Relaxed structures: GeHfO4

Films of GeHfO4 with (100) faces were cut to different thicknesses. Each has the bulk's composition, and bare surfaces. Indices refer to the conventional cell of the ordered crystal (Cmmm). The in-plane lattice was held at the bulk's, and all atoms relaxed.

The (100) surface of GeHfO4 (Cmmm), 6.6 Å film, relaxed in PBE (Quantum ESPRESSO):
12
Lattice="6.6922 0 0 0 3.0696 0 0 0 19.0142" pbc="T T F"
O 0 0 6.371
Hf 0 1.535 7.541
O 2.155 1.535 7.785
O 4.538 1.535 7.785
Ge 3.346 0 8.141
O 0 0 9.107
O 3.346 0 9.907
Ge 0 0 10.873
O 1.192 1.535 11.229
O 5.501 1.535 11.229
Hf 3.346 1.535 11.473
O 3.346 0 12.643

The (100) surface of GeHfO4 (Cmmm), 9.8 Å film, relaxed in PBE (Quantum ESPRESSO):
18
Lattice="6.6922 0 0 0 3.0696 0 0 0 22.2961" pbc="T T F"
O 0 0 6.569
O 2.17 1.535 7.698
O 4.522 1.535 7.698
Hf 0 1.535 7.754
Ge 3.346 0 7.957
O 0 0 9.283
O 3.346 0 9.763
Ge 0 0 11.148
O 1.28 1.535 11.148
Hf 3.346 1.535 11.148
O 5.412 1.535 11.148
O 3.346 0 12.533
O 0 0 13.013
Ge 3.346 0 14.339
Hf 0 1.535 14.542
O 2.17 1.535 14.598
O 4.522 1.535 14.598
O 0 0 15.727

The (100) surface of GeHfO4 (Cmmm), 13.1 Å film, relaxed in PBE (Quantum ESPRESSO):
24
Lattice="6.6922 0 0 0 3.0696 0 0 0 25.5779" pbc="T T F"
O 0 0 6.448
Hf 0 1.535 7.628
O 2.166 1.535 7.746
O 4.526 1.535 7.746
Ge 3.346 0 8.048
O 0 0 9.167
O 3.346 0 9.84
Ge 0 0 10.987
O 1.246 1.535 11.113
O 5.446 1.535 11.113
Hf 3.346 1.535 11.287
O 3.346 0 12.59
O 0 0 12.988
Hf 0 1.535 14.291
O 2.1 1.535 14.465
O 4.592 1.535 14.465
Ge 3.346 0 14.591
O 0 0 15.738
O 3.346 0 16.411
Ge 0 0 17.53
O 1.18 1.535 17.832
O 5.512 1.535 17.832
Hf 3.346 1.535 17.95
O 3.346 0 19.13
